Orthorhombic CoNiP2 from first principles

CoNiP2 was derived from CoNiAs2 (Pmma; itself made from NiAs by substitution) by replacing As by P.

The geometry is from PBEsol (GPAW, 650 eV cutoff) under symmetry constraints. Values from the machine-learned potential PET-OMat-S and PBE (VASP) follow a separate relaxation.

Computing times, on virtual CPUs of a shared server
Method | k-points | One run
PBEsol (GPAW) | 7×10×6 | 2.6 min on 6 CPUs
PBE (VASP) | 7×10×6 | not given
LAK (VASP) | 7×10×6 | not given
PET-OMat-S | n/a | under 1 s on 1 CPU
One run is the wall time to compute the 8-atom cell from scratch, at fixed geometry with those k-points, plus any analysis of its bands, orbitals and charges, which differs between methods.

A machine-learned potential finds that this structure, once disturbed, distorts and gains at least 30 meV per atom. The density of states is a broadened average over interpolated bands, and can be 20% or more from the value at the Fermi level itself. The properties listed below are for a state with no moment on Co or Ni. The formation energy's elemental references include orthorhombic P.

The crystal is orthorhombic, Pmma (No. 51), with a = 4.813 Å, b = 3.390 Å, c = 5.835 Å. Its sites are Co 2d (0, 1/2, 1/2); Ni 2a (0, 0, 0); P 2f (3/4, 1/2, 0.171), 2e (1/4, 0, 0.341).

Formation energy (eV/atom): PBEsol gives −0.539, PET-OMat-S gives −0.460, PBE gives −0.451
Volume per atom (Å³): PBEsol gives 11.90, PET-OMat-S gives 12.21, PBE gives 12.26
Bulk modulus (GPa): PET-OMat-S gives 176
Density of states within 0.4 eV of E_F (states/eV per atom): PBEsol gives 0.54, PBE gives 0.57

It has no band gap in PBEsol, and the states at the Fermi level are mainly Co d and Ni d.

At 0 K, local-orbital LDA in the program CP2K finds it unstable, with imaginary vibration at the zone centre (down to 97i cm⁻¹).